Crystal record: CrWSb2 (P-3m1)

The starting structure is that of CrSb (P6_3/mmc), with half of the Cr replaced by W in one ordered arrangement.

PBE: plane-wave DFT (VASP), gave the structure
MACE-MPA-0: machine-learned potential, relaxed for itself
r2SCAN: meta-GGA DFT (VASP), at the PBE geometry

Computing times, on virtual CPUs of a shared server
Method | k-points | One run
PBE (VASP) | 10×10×6 | 1.8 min on 2 CPUs
r2SCAN (VASP) | 10×10×6 | 38 min on 1 CPU
MACE-MPA-0 | n/a | under 1 s on 1 CPU
One run is the wall time to compute the 4-atom cell from scratch, at fixed geometry with those k-points, plus any analysis of its bands, orbitals and charges, which differs between methods.

A machine-learned potential finds that this structure, once disturbed, distorts and gains at least 152 meV per atom. The density of states is a broadened average over interpolated bands, and can be 20% or more from the value at the Fermi level itself. The Fermi velocity is from interpolated bands, which at times puts it 10 to 20% too low. Bulk CrWSb2 was computed with parallel spins. At its relaxed geometry under PBE, the lower of two antiparallel starts ends within 15 meV per magnetic atom, so the true order is left open.

Property | PBE | MACE-MPA-0 | r2SCAN
Formation energy (eV/atom) | 0.441 | 0.412 | n/a
Spin moment per atom (μB) | 0.94 | n/a | 1.09
Volume per atom (Å³) | 20.97 | 20.48 | n/a
Bulk modulus (GPa) | n/a | 82 | n/a
Density of states at E_F (states/eV per atom) | 0.71 | n/a | 0.65
Mean Fermi velocity (10⁵ m/s) | 2.6 | n/a | 3.4

It has no band gap in PBE, and the states at the Fermi level are mainly W d and Cr d.

At 0 K, MACE-MPA-0 finds it unstable, with imaginary vibration in a supercell of 32 atoms (down to 105i cm⁻¹). In PBE it is unstable against its elements.

Trigonal, P-3m1 (No. 164), with a = 4.034 Å, c = 5.950 Å
Cr 1a (0, 0, 0)
Sb 2d (2/3, 1/3, 0.243)
W 1b (0, 0, 1/2)